Relaxed structures: NaO4I

In NaO4I, every Na atom was replaced by Li or K. Each began in the structure of NaO4I, and the atoms and the lattice relaxed within its symmetry.

NaO4I (I41/a), relaxed in PBEsol (VASP):
{"group": "I4_1/a", "origin": 2, "cell": {"a": 5.34, "c": 11.725}, "sites": [["I", "4b", 0, 0.25, 0.625], ["Na", "4a", 0, 0.25, 0.125], ["O", "16f", 0.1549, 0.4856, 0.7081]]}

NaO4I (I41/a), relaxed in PBE (GPAW):
{"group": "I4_1/a", "origin": 2, "cell": {"a": 5.456, "c": 12.339}, "sites": [["I", "4b", 0, 0.25, 0.625], ["Na", "4a", 0, 0.25, 0.125], ["O", "16f", 0.1526, 0.488, 0.7056]]}

NaO4I (I41/a), relaxed in PBEsol+D3 (SIESTA):
{"group": "I4_1/a", "origin": 2, "cell": {"a": 5.305, "c": 11.629}, "sites": [["I", "4b", 0, 0.25, 0.625], ["Na", "4a", 0, 0.25, 0.125], ["O", "16f", 0.165, 0.4924, 0.7106]]}

LiO4I (I41/a), relaxed in PBEsol (VASP):
{"group": "I4_1/a", "origin": 2, "cell": {"a": 4.917, "c": 11.93}, "sites": [["I", "4b", 0, 0.25, 0.625], ["Li", "4a", 0, 0.25, 0.125], ["O", "16f", 0.1944, 0.4991, 0.7012]]}

LiO4I (I41/a), relaxed in r2SCAN (VASP):
{"group": "I4_1/a", "origin": 2, "cell": {"a": 4.855, "c": 12.444}, "sites": [["I", "4b", 0, 0.25, 0.625], ["Li", "4a", 0, 0.25, 0.125], ["O", "16f", 0.1983, 0.498, 0.697]]}

LiO4I (I41/a), relaxed in PBEsol+D3 (SIESTA):
{"group": "I4_1/a", "origin": 2, "cell": {"a": 4.963, "c": 11.478}, "sites": [["I", "4b", 0, 0.25, 0.625], ["Li", "4a", 0, 0.25, 0.125], ["O", "16f", 0.1951, 0.0072, 0.2926]]}

KO4I (I41/a), relaxed in PBEsol (VASP):
{"group": "I4_1/a", "origin": 2, "cell": {"a": 5.753, "c": 12.41}, "sites": [["I", "4b", 0, 0.25, 0.625], ["K", "4a", 0, 0.25, 0.125], ["O", "16f", 0.1367, 0.4689, 0.7055]]}

KO4I (I41/a), relaxed in PBE (GPAW):
{"group": "I4_1/a", "origin": 2, "cell": {"a": 5.889, "c": 13.061}, "sites": [["I", "4b", 0, 0.25, 0.625], ["K", "4a", 0, 0.25, 0.125], ["O", "16f", 0.1307, 0.4726, 0.7032]]}

KO4I (I41/a), relaxed in PBEsol+D3 (SIESTA):
{"group": "I4_1/a", "origin": 2, "cell": {"a": 5.719, "c": 12.183}, "sites": [["I", "4b", 0, 0.25, 0.625], ["K", "4a", 0, 0.25, 0.125], ["O", "16f", 0.1486, 0.4728, 0.7087]]}
